Relaxed structures: La2Pt3Sn

One point defect at a time was put into La2Pt3Sn: Pt-on-Sn antisite; Pt vacancy (next to 3 Pt). The perfect cell has 36 atoms. Its lattice was held, and the atoms relaxed.

A neutral Pt-on-Sn antisite in La2Pt3Sn (P63/mmc), 36-atom cell, relaxed in r2SCAN:
{"group": "P-62m", "cell": {"a": 7.86, "c": 16.36}, "sites": [["La", "6i", 0, 0.6642, 0.1329], ["La", "6i", 0, 0.6827, 0.3737], ["Pt", "1a", 0, 0, 0], ["Pt", "1b", 0, 0, 0.5], ["Pt", "2c", "1/3", "2/3", 0], ["Pt", "2e", 0, 0, 0.2499], ["Pt", "3g", 0, 0.331, 0.5], ["Pt", "4h", "1/3", "2/3", 0.2547], ["Pt", "6i", 0, 0.3348, 0.2512], ["Sn", "2d", "1/3", "2/3", 0.5], ["Sn", "3f", 0, 0.3324, 0]]}

A neutral Pt-on-Sn antisite in La2Pt3Sn (P63/mmc), 36-atom cell, relaxed in PBEsol:
{"group": "P-62m", "cell": {"a": 7.829, "c": 15.869}, "sites": [["La", "6i", 0, 0.6637, 0.1327], ["La", "6i", 0, 0.6857, 0.3736], ["Pt", "1a", 0, 0, 0], ["Pt", "1b", 0, 0, 0.5], ["Pt", "2c", "1/3", "2/3", 0], ["Pt", "2e", 0, 0, 0.2475], ["Pt", "3g", 0, 0.3332, 0.5], ["Pt", "4h", "1/3", "2/3", 0.2562], ["Pt", "6i", 0, 0.3354, 0.2509], ["Sn", "2d", "1/3", "2/3", 0.5], ["Sn", "3f", 0, 0.3322, 0]]}

A neutral Pt vacancy (next to 3 Pt) in La2Pt3Sn (P63/mmc), 36-atom cell, relaxed in r2SCAN:
{"group": "P31m", "cell": {"a": 7.86, "c": 16.36}, "sites": [["La", "3c", 0, 0.6626, 0.3882], ["La", "3c", 0, 0.6648, 0.6117], ["La", "3c", 0, 0.666, 0.1205], ["La", "3c", 0, 0.6677, 0.8796], ["Pt", "1a", 0, 0, 0.2446], ["Pt", "1a", 0, 0, 0.9996], ["Pt", "2b", "1/3", "2/3", 0.2478], ["Pt", "2b", "1/3", "2/3", 0.5023], ["Pt", "2b", "1/3", "2/3", 0.999], ["Pt", "3c", 0, 0.3051, 0.4977], ["Pt", "3c", 0, 0.3331, 0.7531], ["Pt", "3c", 0, 0.3334, 0.0011], ["Sn", "1a", 0, 0, 0.7434], ["Sn", "2b", "1/3", "2/3", 0.7464], ["Sn", "3c", 0, 0.3321, 0.2548]]}

A neutral Pt vacancy (next to 3 Pt) in La2Pt3Sn (P63/mmc), 36-atom cell, relaxed in PBEsol:
{"group": "P31m", "cell": {"a": 7.829, "c": 15.869}, "sites": [["La", "3c", 0, 0.6601, 0.6127], ["La", "3c", 0, 0.6618, 0.3875], ["La", "3c", 0, 0.6655, 0.1207], ["La", "3c", 0, 0.6699, 0.8795], ["Pt", "1a", 0, 0, 0.0005], ["Pt", "1a", 0, 0, 0.2447], ["Pt", "2b", "1/3", "2/3", 0.2515], ["Pt", "2b", "1/3", "2/3", 0.5018], ["Pt", "2b", "1/3", "2/3", 0.9984], ["Pt", "3c", 0, 0.3058, 0.4976], ["Pt", "3c", 0, 0.3327, 0.75], ["Pt", "3c", 0, 0.3336, 0.0013], ["Sn", "1a", 0, 0, 0.7422], ["Sn", "2b", "1/3", "2/3", 0.7486], ["Sn", "3c", 0, 0.3318, 0.2542]]}
